Relaxed structures: Cd2ZnS2Se

The amount of In in Cd2ZnS2Se was varied, by putting it in place of one Cd atom (next to 4 S) in cells of 30 and 12 atoms. In each cell the atoms and the lattice relaxed.

Cd2ZnS2Se (Imm2), relaxed in LAK (VASP):
{"group": "Imm2", "cell": {"a": 4.129, "b": 4.162, "c": 17.862}, "sites": [["Cd", "2b", 0, 0.5, 0.6662], ["Cd", "2b", 0, 0.5, 0.9943], ["S", "2a", 0, 0, 0.5808], ["S", "2a", 0, 0, 0.9087], ["Se", "2a", 0, 0, 0.2613], ["Zn", "2b", 0, 0.5, 0.3386]]}

Cd2ZnS2Se (Imm2), relaxed in PBE+D3 (SIESTA):
{"group": "Imm2", "cell": {"a": 4.081, "b": 4.116, "c": 17.532}, "sites": [["Cd", "2a", 0, 0, 0.6653], ["Cd", "2a", 0, 0, 0.9947], ["S", "2b", 0, 0.5, 0.5806], ["S", "2b", 0, 0.5, 0.9098], ["Se", "2b", 0, 0.5, 0.2604], ["Zn", "2a", 0, 0, 0.3392]]}

In substituting for Cd (next to 4 S) in Cd2ZnS2Se (Imm2), 10% In, relaxed in PBE (VASP):
30
Lattice="0 8.2706 -4.1607 0 4.1362 8.3233 8.8981 -6.2034 -2.0813" pbc="T T T"
Cd 5.931 4.128 -4.142
S 7.47 -4.141 -2.084
S 7.462 -0.003 -2.078
Zn 2.886 2.095 -2.076
S 1.617 4.135 -2.08
S 7.463 4.135 -2.08
Zn 2.886 6.176 -2.085
S 1.618 8.275 -2.086
Se 4.26 -2.066 -0.003
In 0.093 0 0
Cd 5.947 0 0
Se 4.26 2.066 0.003
Cd 5.931 4.142 -0.019
Cd 0.108 4.155 0.003
Se 4.253 6.209 0.001
Cd 0.078 8.269 0.015
S 7.462 0.003 2.078
Zn 2.879 2.105 2.077
S 1.617 4.146 2.085
S 7.47 4.141 2.084
Zn 2.869 6.203 2.081
S 1.617 8.261 2.078
Cd 5.933 0.004 4.136
Cd 0.078 4.138 4.148
Se 4.249 2.068 4.162
Cd 5.933 4.132 4.187
Se 4.253 6.198 4.162
Cd 0.108 8.252 4.16
Zn 2.879 2.031 6.246
S 1.618 4.132 6.248

In substituting for Cd (next to 4 S) in Cd2ZnS2Se (Imm2), 10% In, relaxed in PBE+D3 (SIESTA):
30
Lattice="0 8.2016 -4.1333 0 4.1021 8.2692 8.8132 -6.1519 -2.0679" pbc="T T T"
Cd 5.88 4.113 -4.118
S 7.374 -4.068 -2.072
S 7.395 0.012 -2.062
Zn 2.854 2.074 -2.081
S 1.591 4.101 -2.067
S 7.387 4.101 -2.067
Zn 2.854 6.128 -2.053
S 1.616 8.208 -2.033
Se 4.217 -2.038 0.005
In 0.09 0 0
Cd 5.903 0 0
Se 4.217 2.038 -0.005
Cd 0.101 4.13 -0.004
Cd 5.88 4.089 -0.016
Se 4.23 6.15 0.011
Cd 0.083 8.211 0.023
S 7.395 -0.012 2.062
Zn 2.848 2.09 2.067
S 1.587 4.112 2.059
S 7.374 4.068 2.072
Zn 2.831 6.152 2.068
S 1.587 8.192 2.076
Cd 5.886 0.005 4.104
Se 4.22 2.051 4.135
Cd 0.083 4.093 4.113
Se 4.23 6.154 4.125
Cd 0.101 8.174 4.14
Cd 5.886 4.097 4.165
Zn 2.848 2.012 6.202
S 1.616 4.096 6.169

In substituting for Cd (next to 4 S) in Cd2ZnS2Se (Imm2), 25% In, relaxed in PBE (VASP):
12
Lattice="0 4.1609 4.178 0 4.1595 -4.1766 -8.9688 -2.0797 2.0883" pbc="T T T"
In -8.892 2.08 -2.088
Cd -3 2.08 -2.088
Zn -6.051 0 0
S -7.309 2.083 0.028
S -1.471 2.118 0.004
Zn -6.043 4.16 0.001
S -1.471 6.202 -0.003
Se -4.678 -0.004 2.084
Cd -8.869 2.08 2.089
Cd -3.012 2.08 2.089
Se -4.678 4.165 2.094
S -7.309 2.078 4.15

In substituting for Cd (next to 4 S) in Cd2ZnS2Se (Imm2), 25% In, relaxed in LAK (VASP):
12
Lattice="0 4.1717 4.1904 0 4.1766 -4.1953 -9.0413 -2.0883 2.0977" pbc="T T T"
In -8.964 2.088 -2.098
Cd -3.029 2.088 -2.098
Zn -6.108 0 0
S -7.361 2.092 0.021
S -1.48 2.123 0.002
Zn -6.081 4.174 -0.002
S -1.48 6.225 -0.007
Se -4.726 -0.006 2.088
Cd -8.933 2.086 2.095
Cd -3.039 2.086 2.095
Se -4.726 4.178 2.103
S -7.361 2.08 4.169

In substituting for Cd (next to 4 S) in Cd2ZnS2Se (Imm2), 25% In, relaxed in PBE+D3 (SIESTA):
12
Lattice="0 4.128 4.1604 0 4.1225 -4.1549 -8.893 -2.0613 2.0774" pbc="T T T"
In -8.818 2.061 -2.077
Cd -2.951 2.061 -2.077
Zn -6.008 0 0
S -1.477 2.125 0.014
Zn -5.987 4.125 0.003
S -1.477 6.125 -0.008
S -7.242 2.067 0.051
Se -4.631 -0.015 2.07
Cd -8.79 2.064 2.08
Cd -2.996 2.064 2.08
Se -4.631 4.143 2.091
S -7.242 2.061 4.11
